Computed properties of LiSmTe2 (R-3m)

LiSmTe2 was modelled from NaSmSe2 (R-3m) by replacing Na by Li, then replacing Se by Te.

VASP relaxed the cell in PBEsol, with PBE PAW potentials (Li_sv, Te, Sm), a 520 eV cutoff, Gaussian smearing of 0.1 eV. That geometry also served for PBEsol+SOC (VASP). A copy was also relaxed with the machine-learned potential PET-OMat-S and r2SCAN (VASP).

Computing times, on virtual CPUs of a shared Intel Xeon server
Method | k-points | One run
PBEsol (VASP) | 11×11×11 | 2.2 min on 12 CPUs
PBEsol+SOC (VASP) | 11×11×11 | 17 min on 8 CPUs
r2SCAN (VASP) | 11×11×11 | 12 min on 16 CPUs
HSE06 (VASP) | 6×6×6 | 29 min on 16 CPUs
PET-OMat-S | n/a | under 1 s on 1 CPU
One run is the wall time to compute the 4-atom cell from scratch, at fixed geometry with those k-points, plus any analysis of its bands, orbitals and charges, which differs between methods.

PBEsol: Without U the 4f levels lie too near the Fermi level. PBEsol+SOC: Without U the 4f levels lie too near the Fermi level; the spins' axis needn't be the easy one; such a functional's orbital moments tend to be too small, by 30 to 50% in metallic Fe and Co and several times over in CoO; the orbital moments and any gap depend on which of an open shell's states the run finds, which needn't be the lowest. r2SCAN: Without U the 4f levels lie too near the Fermi level. The density of states is a broadened average over interpolated bands, and can be 20% or more from the value at the Fermi level itself. The spins were started parallel, and another order may lie lower.

The crystal is trigonal, R-3m (No. 166, hexagonal axes), with a = 4.402 Å, c = 20.416 Å. Its sites are Li 3a (0, 0, 0); Te 6c (0, 0, 0.2545); Sm 3b (0, 0, 1/2).

Property | Method and value
Formation energy (eV/atom) | PBEsol gives −1.195, PET-OMat-S gives −1.310, r2SCAN gives −1.444
Spin moment per atom (μB) | PBEsol gives 1.27, PBEsol+SOC gives 1.28, r2SCAN gives 1.27
Volume per atom (Å³) | PBEsol gives 28.56, PET-OMat-S gives 29.93, r2SCAN gives 30.38
Bulk modulus (GPa) | PET-OMat-S gives 31
Density of states within 0.4 eV of E_F (states/eV per atom) | PBEsol gives 2.10, PBEsol+SOC gives 1.91, r2SCAN gives 0.75

It has no band gap in PBEsol, and the states at the Fermi level are mainly Sm f.

At 0 K, PET-OMat-S finds no imaginary vibration in a supercell of 16 atoms.